Relaxed structures: ScHfAg4

One point defect at a time was put into ScHfAg4: Sc vacancy; Ag-on-Sc antisite. The perfect cell has 24 atoms. Its lattice was held, and the atoms relaxed.

ScHfAg4 (P4/mmm), relaxed in PBEsol (our DFT code):
{"group": "P4/mmm", "cell": {"a": 3.504, "c": 8.78}, "sites": [["Ag", "2g", 0, 0, 0.3314], ["Ag", "2h", 0.5, 0.5, 0.1681], ["Hf", "1d", 0.5, 0.5, 0.5], ["Sc", "1a", 0, 0, 0]]}

ScHfAg4 (P4/mmm), relaxed in rMS-RPBEl (VASP):
{"group": "P4/mmm", "cell": {"a": 3.542, "c": 8.862}, "sites": [["Ag", "2g", 0, 0, 0.3337], ["Ag", "2h", 0.5, 0.5, 0.17], ["Hf", "1d", 0.5, 0.5, 0.5], ["Sc", "1a", 0, 0, 0]]}

A neutral Sc vacancy in ScHfAg4 (P4/mmm), 24-atom cell, relaxed in r2SCAN (our DFT code):
{"group": "I4/mmm", "cell": {"a": 7.064, "c": 17.747}, "sites": [["Ag", "4e", 0, 0, 0.1661], ["Ag", "4e", 0, 0, 0.3359], ["Ag", "8g", 0, 0.5, 0.1659], ["Ag", "16m", 0.2422, 0.2422, 0.0821], ["Hf", "8f", 0.25, 0.25, 0.25], ["Sc", "2b", 0, 0, 0.5], ["Sc", "4c", 0, 0.5, 0]]}

A neutral Sc vacancy in ScHfAg4 (P4/mmm), 24-atom cell, relaxed in PBEsol (our DFT code):
{"group": "I4/mmm", "cell": {"a": 7.008, "c": 17.561}, "sites": [["Ag", "4e", 0, 0, 0.1664], ["Ag", "4e", 0, 0, 0.3363], ["Ag", "8g", 0, 0.5, 0.1657], ["Ag", "16m", 0.2418, 0.2418, 0.0821], ["Hf", "8f", 0.25, 0.25, 0.25], ["Sc", "2b", 0, 0, 0.5], ["Sc", "4c", 0, 0.5, 0]]}

A neutral Sc vacancy in ScHfAg4 (P4/mmm), 24-atom cell, relaxed in rMS-RPBEl (VASP):
{"group": "I4/mmm", "cell": {"a": 7.085, "c": 17.724}, "sites": [["Ag", "4e", 0, 0, 0.1677], ["Ag", "4e", 0, 0, 0.3347], ["Ag", "8g", 0, 0.5, 0.167], ["Ag", "16m", 0.2422, 0.2422, 0.0829], ["Hf", "8f", 0.25, 0.25, 0.25], ["Sc", "2b", 0, 0, 0.5], ["Sc", "4c", 0, 0.5, 0]]}

A neutral Ag-on-Sc antisite in ScHfAg4 (P4/mmm), 24-atom cell, relaxed in r2SCAN (our DFT code):
{"group": "I4/mmm", "cell": {"a": 7.064, "c": 17.747}, "sites": [["Ag", "2a", 0, 0, 0], ["Ag", "4e", 0, 0, 0.1659], ["Ag", "4e", 0, 0, 0.3348], ["Ag", "8g", 0, 0.5, 0.1664], ["Ag", "16m", 0.2496, 0.2496, 0.0836], ["Hf", "8f", 0.25, 0.25, 0.25], ["Sc", "2b", 0, 0, 0.5], ["Sc", "4c", 0, 0.5, 0]]}

A neutral Ag-on-Sc antisite in ScHfAg4 (P4/mmm), 24-atom cell, relaxed in PBEsol (our DFT code):
{"group": "I4/mmm", "cell": {"a": 7.008, "c": 17.561}, "sites": [["Ag", "2a", 0, 0, 0], ["Ag", "4e", 0, 0, 0.1658], ["Ag", "4e", 0, 0, 0.3352], ["Ag", "8g", 0, 0.5, 0.1661], ["Ag", "16m", 0.2493, 0.2493, 0.0837], ["Hf", "8f", 0.25, 0.25, 0.25], ["Sc", "2b", 0, 0, 0.5], ["Sc", "4c", 0, 0.5, 0]]}

A neutral Ag-on-Sc antisite in ScHfAg4 (P4/mmm), 24-atom cell, relaxed in rMS-RPBEl (VASP):
{"group": "I4/mmm", "cell": {"a": 7.085, "c": 17.724}, "sites": [["Ag", "2a", 0, 0, 0], ["Ag", "4e", 0, 0, 0.1671], ["Ag", "4e", 0, 0, 0.3339], ["Ag", "8g", 0, 0.5, 0.1674], ["Ag", "16m", 0.2492, 0.2492, 0.0844], ["Hf", "8f", 0.25, 0.25, 0.25], ["Sc", "2b", 0, 0, 0.5], ["Sc", "4c", 0, 0.5, 0]]}
